Trigonal BiSbRuFeO6 from first principles

This crystal was derived from Bi2RuFeO6 (R3; itself made from BiFeO3 by substitution) by replacing 50% of the Bi by Sb in an ordered pattern.

Method
PBEsol: plane-wave DFT (VASP), gave the structure
MACE-MPA-0: machine-learned potential, relaxed for itself
SCAN: meta-GGA DFT (VASP), at the PBEsol geometry

Computing times, on virtual CPUs of a shared server
Method | k-points | One run
PBEsol (VASP) | 8×8×8 | 4.7 min on 8 CPUs
SCAN (VASP) | 8×8×8 | 7.9 min on 12 CPUs
MACE-MPA-0 | n/a | under 1 s on 1 CPU
One run is the wall time to compute the 10-atom cell from scratch, at fixed geometry with those k-points, plus any analysis of its bands, orbitals and charges, which differs between methods.

The density of states is a broadened average over interpolated bands, and can be 20% or more from the value at the Fermi level itself. PBEsol often misses the gap of magnetic compounds like this one. The spins were started parallel, and another order may lie lower.

Structure
data_BiSbRuFeO6
_symmetry_space_group_name_H-M 'R3'
_symmetry_Int_Tables_number 146
_cell_length_a 5.585
_cell_length_b 5.585
_cell_length_c 13.352
_cell_angle_alpha 90
_cell_angle_beta 90
_cell_angle_gamma 120
loop_
_atom_site_label
_atom_site_fract_x
_atom_site_fract_y
_atom_site_fract_z
O1 0.3126 0.2467 0.1215
O2 0.1 0.3625 0.2853
Fe1 0 0 0.2215
Ru1 0 0 0.7193
Sb1 0 0 0.5001
Bi1 0 0 0.9928

Properties
Formation energy (eV/atom): PBEsol gives −1.129
Spin moment per atom (μB): PBEsol gives 0.37, SCAN gives 0.40
Volume per atom (Å³): PBEsol gives 12.02, MACE-MPA-0 gives 12.99
Bulk modulus (GPa): MACE-MPA-0 gives 86
Density of states within 0.4 eV of E_F (states/eV per atom): PBEsol gives 0.68, SCAN gives 0.55

It has no band gap in PBEsol, and the states at the Fermi level are mainly Ru d and Fe d. Local-orbital PBE in the program CP2K has no result, as it didn't converge within the allowed steps.

Stability
At 0 K, MACE-MPA-0 finds no imaginary vibration in a supercell of 80 atoms. Its PBEsol energy of mixing from Bi2RuFeO6 and Sb2RuFeO6 in the R3 structure is +8 meV/atom.